Relaxed structures: Li2InSb

Biaxial strain was applied to Li2InSb in the (001) plane. Positive strain is tensile. Indices refer to the conventional cell of the ordered crystal (P4/mmm). The atoms and the rest of the lattice relaxed, so that the only stress is the imposed one.

Li2InSb (P4/mmm), +0.8% biaxial strain in the (001) plane, relaxed in PBEsol (VASP) (doubtful: the k-mesh, or the interpolation on it, may be too coarse):
{"group": "P4/mmm", "cell": {"a": 3.39, "c": 6.957}, "sites": [["In", "1c", 0.5, 0.5, 0], ["Li", "2g", 0, 0, 0.2554], ["Sb", "1d", 0.5, 0.5, 0.5]]}

Li2InSb (P4/mmm), +1.6% biaxial strain in the (001) plane, relaxed in PBEsol (VASP) (doubtful: the k-mesh, or the interpolation on it, may be too coarse):
{"group": "P4/mmm", "cell": {"a": 3.417, "c": 6.927}, "sites": [["In", "1c", 0.5, 0.5, 0], ["Li", "2g", 0, 0, 0.2547], ["Sb", "1d", 0.5, 0.5, 0.5]]}

Li2InSb (P4/mmm), +2.4% biaxial strain in the (001) plane, relaxed in PBEsol (VASP) (doubtful: the k-mesh, or the interpolation on it, may be too coarse):
{"group": "P4/mmm", "cell": {"a": 3.444, "c": 6.883}, "sites": [["In", "1c", 0.5, 0.5, 0], ["Li", "2g", 0, 0, 0.2536], ["Sb", "1d", 0.5, 0.5, 0.5]]}

Li2InSb (P4/mmm), +2.4% biaxial strain in the (001) plane, other dimensions held, relaxed in PBEsol (VASP) (doubtful: the k-mesh, or the interpolation on it, may be too coarse):
{"group": "P4/mmm", "cell": {"a": 3.444, "c": 6.998}, "sites": [["In", "1c", 0.5, 0.5, 0], ["Li", "2g", 0, 0, 0.256], ["Sb", "1d", 0.5, 0.5, 0.5]]}
